Magnetic moments of Ag2V9O19 (C2/m)

The starting structure is that of Na2Ti9O19 (C2/m), with Ti replaced by V, and Na replaced by Ag.

Method
VASP relaxed the atoms and the lattice in PBE+U, with PBE PAW potentials (O, V_pv, Ag), a 520 eV cutoff, Gaussian smearing of 0.05 eV, U = 3.25 eV on V d and 6×6×2 k-points along the computed cell's own vectors. r2SCAN was run once at that geometry, with no U, from the same starting spins. The spins are collinear and spin–orbit coupling is left out, so no moment has an orbital part. An atom's moment is the part within a sphere round it, so the atoms' moments needn't add up to the cell's. In a test, such moments on V to Ni lay typically 0.2 to 0.4 μB from measured ordered moments. In a test, a search of spin orders like the one below ended with antiparallel spins for three in four known antiferromagnets, and with parallel ones for seven in eight ferromagnets.

Computing times, on virtual CPUs of a shared server
Method | k-points | Work | Runs | Total CPU time
PBE+U (VASP) | 6×6×2 | 1 cell of 30 atoms, relaxed | 13 | 61 h
r2SCAN (VASP) | 6×6×2 | 1 cell of 30 atoms, fixed geometry | 1 | 4.9 h
A total includes any relaxation, mostly from another method's geometry, and further runs for band edges, spin states, other properties or references, whose cells and meshes can differ.

In a metal, r2SCAN tends to overstate moments. The PBE+U formation energy is against the pure elements, each relaxed by the same method but with no U on V. It includes the fitted corrections of Wang et al. (2021) that the Materials Project uses: −0.687 eV for each O and −1.700 eV for each V. In a test on known compounds, such values lay typically 0.05 eV per atom from measured enthalpies, and over 0.18 in one case of ten. It doesn't show whether the crystal is stable against other compounds.

Structure
The crystal is monoclinic, C2/m (No. 12), with a = 12.316 Å, b = 3.836 Å, c = 15.683 Å, β = 103.9°. These and the sites are of the conventional cell, and the computed one has 30 atoms.

Element | Site | Position | Spin moment in PBE+U (μB) | Spin moment in r2SCAN (μB)
O | 4i | 0.2409, 0, 0.2628 | −0.03 | −0.02
O | 4i | 0.1396, 0, 0.0060 | −0.11 | −0.14
O | 4i | 0.0693, 0, 0.7451 | −0.08 | −0.11
O | 4i | 0.3575, 0, 0.1178 | −0.04 | −0.06
O | 4i | 0.0878, 0, 0.4079 | −0.07 | −0.09
O | 4i | 0.6245, 0, 0.2889 | −0.03 | −0.04
O | 4i | 0.1464, 0, 0.5991 | −0.09 | −0.13
O | 4i | 0.7401, 0, 0.1466 | −0.03 | −0.03
O | 2d | 0, 1/2, 1/2 | −0.13 | −0.16
O | 4i | 0.0476, 0, 0.1465 | −0.08 | −0.11
V | 4i | 0.2022, 0, 0.1173 | 1.12 | 1.14
V | 4i | 0.0803, 0, 0.2861 | 1.08 | 1.07
V | 4i | 0.1006, 0, 0.8810 | 1.06 | 1.09
V | 4i | 0.2173, 0, 0.7106 | 1.09 | 1.09
V | 2c | 0, 0, 1/2 | 1.24 | 1.39
Ag | 4i | 0.3170, 0, 0.5399 | −0.04 | −0.03

Results
Property | Method and value
Net spin moment of the 30-atom cell | PBE+U gives 9.00 μB, r2SCAN gives 9.00 μB
Formation energy | PBE+U gives −2.215 eV/atom
Volume | PBE+U gives 11.99 Å³ per atom

In PBE+U the state given has parallel spins, and no gap or one of under 0.1 eV. Its spins started with sizes of 3 μB on V. The crystal was first relaxed from a start with parallel spins, and two other patterns of signs were then tried at that geometry. The first state is the one given. The nearest other had antiparallel spins that don't cancel, with a net moment of 6.72 μB for this cell, and lay 8 meV per atom of V above it. So small a difference leaves the true order open. The relaxation kept the symmetry of the atoms and their starting spins. Any distortions of under 0.02 Å were then averaged out.